Relaxed structures: Cd4TeS3

A uniaxial stress strained Cd4TeS3 along [111]. Positive strain is tensile. The atoms and the rest of the lattice relaxed, so that the only stress is the imposed one.

Cd4TeS3 (P-43m), relaxed in LDA (CP2K):
{"group": "P-43m", "cell": {"a": 5.961}, "sites": [["Cd", "4e", 0.2359, 0.2359, 0.7641], ["S", "3d", 0, 0, 0.5], ["Te", "1b", 0.5, 0.5, 0.5]]}

Cd4TeS3 (P-43m), +0.8% uniaxial strain along [111], relaxed in PBEsol (VASP):
{"group": "R3m", "cell": {"a": 8.46, "c": 10.471}, "sites": [["Cd", "3a", 0, 0, 0.0143], ["Cd", "9b", 0.0186, 0.5093, 0.9942], ["S", "9b", 0.1668, 0.3337, 0.0839], ["Te", "3a", 0, 0, 0.7514]]}

Cd4TeS3 (P-43m), +0.8% uniaxial strain along [111], relaxed in LDA (CP2K):
{"group": "R3m", "cell": {"a": 8.409, "c": 10.408}, "sites": [["Cd", "3a", 0, 0, 0.0141], ["Cd", "9b", 0.0182, 0.5091, 0.9943], ["S", "9b", 0.1669, 0.3337, 0.0838], ["Te", "3a", 0, 0, 0.7515]]}

Cd4TeS3 (P-43m), +1.6% uniaxial strain along [111], relaxed in PBEsol (VASP):
{"group": "R3m", "cell": {"a": 8.439, "c": 10.554}, "sites": [["Cd", "3a", 0, 0, 0.0142], ["Cd", "9b", 0.0181, 0.509, 0.9933], ["S", "9b", 0.167, 0.334, 0.0844], ["Te", "3a", 0, 0, 0.7528]]}

Cd4TeS3 (P-43m), +1.6% uniaxial strain along [111], relaxed in LDA (CP2K):
{"group": "R3m", "cell": {"a": 8.388, "c": 10.49}, "sites": [["Cd", "3a", 0, 0, 0.0142], ["Cd", "9b", 0.0176, 0.5088, 0.9933], ["S", "9b", 0.167, 0.3341, 0.0843], ["Te", "3a", 0, 0, 0.7529]]}

Cd4TeS3 (P-43m), +2.4% uniaxial strain along [111], relaxed in PBEsol (VASP):
{"group": "R3m", "cell": {"a": 8.418, "c": 10.637}, "sites": [["Cd", "3a", 0, 0, 0.0142], ["Cd", "9b", 0.0175, 0.5088, 0.9924], ["S", "9b", 0.1672, 0.3344, 0.0849], ["Te", "3a", 0, 0, 0.7541]]}

Cd4TeS3 (P-43m), +2.4% uniaxial strain along [111], relaxed in r2SCAN (VASP):
{"group": "R3m", "cell": {"a": 8.494, "c": 10.733}, "sites": [["Cd", "3a", 0, 0, 0.0142], ["Cd", "9b", 0.0174, 0.5087, 0.9924], ["S", "9b", 0.1672, 0.3344, 0.0849], ["Te", "3a", 0, 0, 0.7541]]}

Cd4TeS3 (P-43m), +2.4% uniaxial strain along [111], relaxed in LDA (CP2K):
{"group": "R3m", "cell": {"a": 8.367, "c": 10.573}, "sites": [["Cd", "3a", 0, 0, 0.0141], ["Cd", "9b", 0.0171, 0.5085, 0.9924], ["S", "9b", 0.1672, 0.3345, 0.0848], ["Te", "3a", 0, 0, 0.7543]]}

Cd4TeS3 (P-43m), +2.4% uniaxial strain along [111], other dimensions held, relaxed in PBEsol (VASP):
{"group": "R3m", "cell": {"a": 8.482, "c": 10.637}, "sites": [["Cd", "3a", 0, 0, 0.0139], ["Cd", "9b", 0.0179, 0.5089, 0.9933], ["S", "9b", 0.167, 0.334, 0.0845], ["Te", "3a", 0, 0, 0.7529]]}

Cd4TeS3 (P-43m), +2.4% uniaxial strain along [111], other dimensions held, relaxed in LDA (CP2K):
{"group": "R3m", "cell": {"a": 8.431, "c": 10.573}, "sites": [["Cd", "3a", 0, 0, 0.0138], ["Cd", "9b", 0.0174, 0.5087, 0.9933], ["S", "9b", 0.167, 0.3341, 0.0844], ["Te", "3a", 0, 0, 0.7531]]}
